Crystal record: Sr2PdAu3Ge4 (C222)

This crystal was modelled from SrPd2Ge2 (I4/mmm) by replacing 75% of the Pd by Au in an ordered pattern.

VASP relaxed the cell in r2SCAN, with PBE PAW potentials (Ge_d, Sr_sv, Pd, Au), a 500 eV cutoff, Gaussian smearing of 0.1 eV. A copy was also relaxed with PBEsol (VASP) and the machine-learned potential PET-MAD-S 1.6.

Computing times, on virtual CPUs of a shared Intel Xeon server
Method | k-points | One run
r2SCAN (VASP) | 6×6×5 | 3.4 min on 4 CPUs
PBEsol (VASP) | 6×6×5 | 3.2 min on 2 CPUs
SCAN (VASP) | 6×6×5 | 8.4 min on 1 CPU
PET-MAD-S 1.6 | n/a | under 1 s on 1 CPU
One run is the wall time to compute the 10-atom cell from scratch, at fixed geometry with those k-points, plus any analysis of its bands, orbitals and charges, which differs between methods.

The density of states is a broadened average over interpolated bands, and can be 20% or more from the value at the Fermi level itself.

{"space_group": "C222 (No. 21)", "abc_angstrom": [6.402, 10.272, 6.395], "angles": [90, 90, 90], "sites": [["Ge", "8l", 0.2429, 0.1264, 0.2427], ["Sr", "4k", 0.25, 0.25, 0.7464], ["Au", "2c", 0, 0.5, 0.5], ["Pd", "2a", 0, 0, 0], ["Au", "2d", 0, 0, 0.5], ["Au", "2b", 0, 0.5, 0]]}

At 0 K, PET-MAD-S 1.6 finds no imaginary vibration in a supercell of 80 atoms.

Property | r2SCAN | PBEsol | PET-MAD-S 1.6
Formation energy (eV/atom) | −0.577 | −0.579 | −0.562
Volume per atom (Å³) | 21.03 | 20.56 | 20.95
Bulk modulus (GPa) | n/a | n/a | 71
Density of states within 0.4 eV of E_F (states/eV per atom) | 0.36 | 0.38 | n/a

It has no band gap in r2SCAN.